Relaxed structures: ZrPdNiSn

One point defect at a time was put into ZrPdNiSn: Zr vacancy; Sn vacancy; Ni-on-Sn antisite. The perfect cell has 32 atoms. Its lattice was held, and the atoms relaxed.

A neutral Zr vacancy in ZrPdNiSn (F-43m), 32-atom cell, relaxed in r2SCAN:
{"group": "F-43m", "cell": {"a": 12.891}, "sites": [["Ni", "16e", 0.125, 0.125, 0.625], ["Ni", "16e", 0.1327, 0.1327, 0.1327], ["Pd", "16e", 0.1224, 0.1224, 0.3776], ["Pd", "16e", 0.1283, 0.1283, 0.8718], ["Sn", "4c", 0.25, 0.25, 0.25], ["Sn", "4d", 0.25, 0.25, 0.75], ["Sn", "24f", 0, 0, 0.2435], ["Zr", "4b", 0, 0, 0.5], ["Zr", "24g", 0.001, 0.25, 0.25]]}

A neutral Zr vacancy in ZrPdNiSn (F-43m), 32-atom cell, relaxed in PBEsol:
{"group": "F-43m", "cell": {"a": 12.809}, "sites": [["Ni", "16e", 0.1248, 0.1248, 0.6248], ["Ni", "16e", 0.1322, 0.1322, 0.1322], ["Pd", "16e", 0.1226, 0.1226, 0.3774], ["Pd", "16e", 0.128, 0.128, 0.872], ["Sn", "4c", 0.25, 0.25, 0.25], ["Sn", "4d", 0.25, 0.25, 0.75], ["Sn", "24f", 0, 0, 0.2433], ["Zr", "4b", 0, 0, 0.5], ["Zr", "24g", 0.0009, 0.25, 0.25]]}

A neutral Sn vacancy in ZrPdNiSn (F-43m), 32-atom cell, relaxed in r2SCAN:
{"group": "F-43m", "cell": {"a": 12.891}, "sites": [["Ni", "16e", 0.1205, 0.1205, 0.6205], ["Ni", "16e", 0.1255, 0.1255, 0.1255], ["Pd", "16e", 0.1214, 0.1214, 0.3786], ["Pd", "16e", 0.1714, 0.1714, 0.8286], ["Sn", "4c", 0.25, 0.25, 0.25], ["Sn", "24f", 0, 0, 0.2403], ["Zr", "4a", 0, 0, 0], ["Zr", "4b", 0, 0, 0.5], ["Zr", "24g", 0.0043, 0.25, 0.25]]}

A neutral Sn vacancy in ZrPdNiSn (F-43m), 32-atom cell, relaxed in PBEsol:
{"group": "F-43m", "cell": {"a": 12.809}, "sites": [["Ni", "16e", 0.1206, 0.1206, 0.6206], ["Ni", "16e", 0.1259, 0.1259, 0.1259], ["Pd", "16e", 0.1213, 0.1213, 0.3787], ["Pd", "16e", 0.1715, 0.1715, 0.8285], ["Sn", "4c", 0.25, 0.25, 0.25], ["Sn", "24f", 0, 0, 0.2399], ["Zr", "4a", 0, 0, 0], ["Zr", "4b", 0, 0, 0.5], ["Zr", "24g", 0.0045, 0.25, 0.25]]}

A neutral Ni-on-Sn antisite in ZrPdNiSn (F-43m), 32-atom cell, relaxed in r2SCAN:
32
Lattice="0 6.4455 6.4455 6.4455 0 6.4455 6.4455 6.4455 0" pbc="T T T"
Zr 3.232 3.255 0.091
Pd 4.923 4.969 1.442
Pd 1.773 1.796 1.82
Zr 6.17 3.222 3.206
Ni 3.468 3.377 3.213
Zr 3.237 6.264 3.21
Sn 6.463 6.494 3.211
Ni 8.27 8.287 4.577
Pd 1.573 4.666 4.684
Pd 7.938 4.703 4.746
Pd 4.72 1.528 4.841
Pd 4.711 7.961 4.88
Ni 4.918 4.961 5.001
Zr 3.224 3.242 6.351
Sn 9.548 6.43 6.424
Zr 0.094 6.508 6.419
Sn 6.449 9.615 6.418
Sn 6.447 3.158 6.47
Sn 3.11 6.418 6.465
Zr 6.501 6.477 6.455
Pd 4.862 4.887 7.973
Ni 4.712 7.948 8.039
Ni 11.172 7.967 7.98
Ni 7.956 11.165 8.13
Ni 8.027 4.629 8.239
Pd 8.089 8.14 8.158
Sn 6.452 6.454 9.669
Zr 12.778 9.621 9.669
Sn 9.689 9.678 9.674
Zr 9.645 12.854 9.67
Ni 8.11 8.123 11.209
Ni 11.357 11.397 11.399

A neutral Ni-on-Sn antisite in ZrPdNiSn (F-43m), 32-atom cell, relaxed in PBEsol:
32
Lattice="0 6.4043 6.4043 6.4043 0 6.4043 6.4043 6.4043 0" pbc="T T T"
Zr 3.211 3.239 0.087
Pd 4.902 4.938 1.429
Pd 1.772 1.786 1.811
Zr 6.135 3.199 3.183
Ni 3.449 3.375 3.194
Zr 3.216 6.216 3.187
Sn 6.424 6.456 3.191
Ni 8.223 8.237 4.542
Pd 1.553 4.637 4.658
Pd 7.88 4.668 4.722
Pd 4.681 1.519 4.798
Pd 4.673 7.902 4.853
Ni 4.891 4.928 4.971
Zr 3.204 3.223 6.311
Sn 6.403 3.128 6.431
Sn 3.08 6.371 6.427
Zr 6.467 6.447 6.414
Sn 9.48 6.383 6.378
Zr 0.101 6.478 6.378
Sn 6.405 9.541 6.375
Pd 4.845 4.864 7.915
Ni 11.085 7.911 7.929
Ni 4.654 7.905 8.01
Pd 8.052 8.088 8.106
Ni 7.897 11.078 8.081
Ni 7.964 4.593 8.189
Sn 6.414 6.42 9.603
Sn 9.642 9.626 9.612
Zr 12.687 9.551 9.609
Zr 9.577 12.753 9.61
Ni 8.07 8.082 11.121
Ni 11.303 11.334 11.331
